Relaxed structures: PdCo

Biaxial strain was applied to PdCo in the (0001) plane. Positive strain is tensile. The atoms and the rest of the lattice relaxed, so that the only stress is the imposed one.

PdCo (P-3m1), -1% biaxial strain in the (0001) plane, spin-polarized, not the ground state, relaxed in PBE (VASP):
{"group": "P-3m1", "cell": {"a": 2.662, "c": 8.585}, "sites": [["Co", "2d", "1/3", "2/3", 0.3907], ["Pd", "2d", "1/3", "2/3", 0.8585]]}

PdCo (P-3m1), -2% biaxial strain in the (0001) plane, spin-polarized, not the ground state, relaxed in PBE (VASP):
{"group": "P-3m1", "cell": {"a": 2.635, "c": 8.652}, "sites": [["Co", "2d", "1/3", "2/3", 0.6092], ["Pd", "2d", "1/3", "2/3", 0.1414]]}

PdCo (P-3m1), -3% biaxial strain in the (0001) plane, spin-polarized, not the ground state, relaxed in PBE (VASP):
{"group": "P-3m1", "cell": {"a": 2.608, "c": 8.721}, "sites": [["Co", "2d", "1/3", "2/3", 0.609], ["Pd", "2d", "1/3", "2/3", 0.1414]]}

PdCo (P-3m1), -3% biaxial strain in the (0001) plane, other dimensions held, spin-polarized, not the ground state, relaxed in PBE (VASP):
{"group": "P-3m1", "cell": {"a": 2.608, "c": 8.517}, "sites": [["Co", "2d", "1/3", "2/3", 0.6096], ["Pd", "2d", "1/3", "2/3", 0.1407]]}
